Relaxed structures: Hf3VS8

In Hf3VS8, every V atom was replaced by Ti, Zr or Nb. Each began in the structure of Hf3VS8, and the atoms and the lattice relaxed within its symmetry.

Hf3VS8 (R-3m), spin-polarized, relaxed in r2SCAN+D3(BJ) (GPAW):
{"group": "R-3m", "cell": {"a": 7.117, "c": 17.858}, "sites": [["Hf", "9d", 0, 0.5, 0.5], ["S", "6c", 0, 0, 0.2487], ["S", "18h", 0.0137, 0.5068, 0.246], ["V", "3b", 0, 0, 0.5]]}

Hf3TiS8 (R-3m), relaxed in rev-vdW-DF2 (VASP):
{"group": "R-3m", "cell": {"a": 7.133, "c": 17.846}, "sites": [["Hf", "9d", 0, 0.5, 0.5], ["S", "6c", 0, 0, 0.2491], ["S", "18h", 0.0102, 0.5051, 0.247], ["Ti", "3b", 0, 0, 0.5]]}

Hf3ZrS8 (R-3m), relaxed in rev-vdW-DF2 (VASP):
{"group": "R-3m", "cell": {"a": 7.256, "c": 17.898}, "sites": [["Hf", "9d", 0, 0.5, 0.5], ["S", "6c", 0, 0, 0.2476], ["S", "18h", 0.0028, 0.5014, 0.7521], ["Zr", "3b", 0, 0, 0.5]]}

Hf3ZrS8 (R-3m), relaxed in r2SCAN+D3(BJ) (GPAW):
{"group": "R-3m", "cell": {"a": 7.286, "c": 17.933}, "sites": [["Hf", "9e", 0, 0.5, 0], ["S", "6c", 0, 0, 0.2534], ["S", "18h", 0.0024, 0.5012, 0.2532], ["Zr", "3a", 0, 0, 0]]}

Hf3NbS8 (R-3m), relaxed in r2SCAN+D3(BJ) (GPAW):
{"group": "R-3m", "cell": {"a": 7.135, "c": 17.906}, "sites": [["Hf", "9e", 0, 0.5, 0], ["Nb", "3a", 0, 0, 0], ["S", "6c", 0, 0, 0.2515], ["S", "18h", 0.0064, 0.5032, 0.748]]}

Hf3ZrS8 (R-3m), held on the lattice of Hf3VS8, relaxed in rev-vdW-DF2 (VASP):
{"group": "R-3m", "cell": {"a": 7.065, "c": 17.804}, "sites": [["Hf", "9e", 0, 0.5, 0], ["S", "6c", 0, 0, 0.2498], ["S", "18h", 0.0026, 0.5013, 0.2495], ["Zr", "3a", 0, 0, 0]]}

Hf3ZrS8 (R-3m), held on the lattice of Hf3VS8, relaxed in r2SCAN+D3(BJ) (GPAW):
{"group": "R-3m", "cell": {"a": 7.117, "c": 17.857}, "sites": [["Hf", "9d", 0, 0.5, 0.5], ["S", "6c", 0, 0, 0.2489], ["S", "18h", 0.0023, 0.5012, 0.7509], ["Zr", "3b", 0, 0, 0.5]]}
